Computed properties of Fe4Al (I4/m)

The starting structure is a calculated one from the Alexandria database (agm003193221).

How was it computed?
PBEsol: plane-wave DFT (VASP), gave the structure
PET-OMat-S: machine-learned potential, relaxed for itself
r2SCAN-L: meta-GGA DFT (VASP), at the PBEsol geometry

Computing times, on virtual CPUs of a shared Intel Xeon server
Method | k-points | One run
PBEsol (VASP) | 11×11×11 | not given
r2SCAN-L (VASP) | 11×11×11 | not given
r2SCAN (GPAW) | 11×11×11 | 6.3 min on 8 CPUs
PET-OMat-S | n/a | under 1 s on 1 CPU
PBEsol+DMFT (w2dynamics) | 10×10×10 | not given
One run is the wall time to compute the 5-atom cell from scratch, at fixed geometry with those k-points, plus any analysis of its bands, orbitals and charges, which differs between methods. DMFT's k-points and times are for primitive cells, which can have fewer atoms, and one run covers its bands and all the iterations of its loop.

A machine-learned potential finds that this structure, once disturbed, distorts and gains at least 73 meV per atom. r2SCAN-L is an orbital-free form of r2SCAN, which takes the density's Laplacian in place of the kinetic energy density. The density of states is a broadened average over interpolated bands, and can be 20% or more from the value at the Fermi level itself. Bulk Fe4Al was computed with parallel spins. At its relaxed geometry under PBEsol, the lower of two antiparallel starts ends about 70 meV per magnetic atom higher, and no other order was tried.

Where are the atoms?
The crystal is tetragonal (I4/m). Its primitive cell in POSCAR format:
Fe4Al
1.0
-2.7389 2.7389 1.9103
2.7389 -2.7389 1.9103
2.7389 2.7389 -1.9103
Al Fe
1 4
Direct
0 0 0
0.2005 0.4095 0.61
0.7995 0.5905 0.39
0.5905 0.2005 0.791
0.4095 0.7995 0.209

What does the calculation predict?
Formation energy (eV/atom): PBEsol gives −0.099, PET-OMat-S gives −0.106
Spin moment per atom (μB): PBEsol gives 1.69, r2SCAN-L gives 1.82
Volume per atom (Å³): PBEsol gives 11.46, PET-OMat-S gives 12.01
Density of states at E_F (states/eV per atom): PBEsol gives 0.88, r2SCAN-L gives 0.56

It has no band gap in PBEsol, and the states at the Fermi level are mainly Fe d. In Quantum ESPRESSO, PBEsol gives a density of states at E_F of 0.79 states/eV per atom. All-electron LDA in the program FLEUR disagrees on the density of states at E_F, giving 1.34 states/eV per atom. Dynamical mean-field theory (PBEsol+DMFT in w2dynamics; U = 6.6 eV and J = 0.82 eV on Fe d) describes the paramagnet at 600 K. Such results depend on U and J. The paramagnet is a metal whose quasiparticles are damped, so its mass enhancement is rough. It has a mass enhancement of 3.1 and unscreened d moments of up to 1.3 μB.

What is known of its stability?
At 0 K, PET-OMat-S finds it unstable against strain.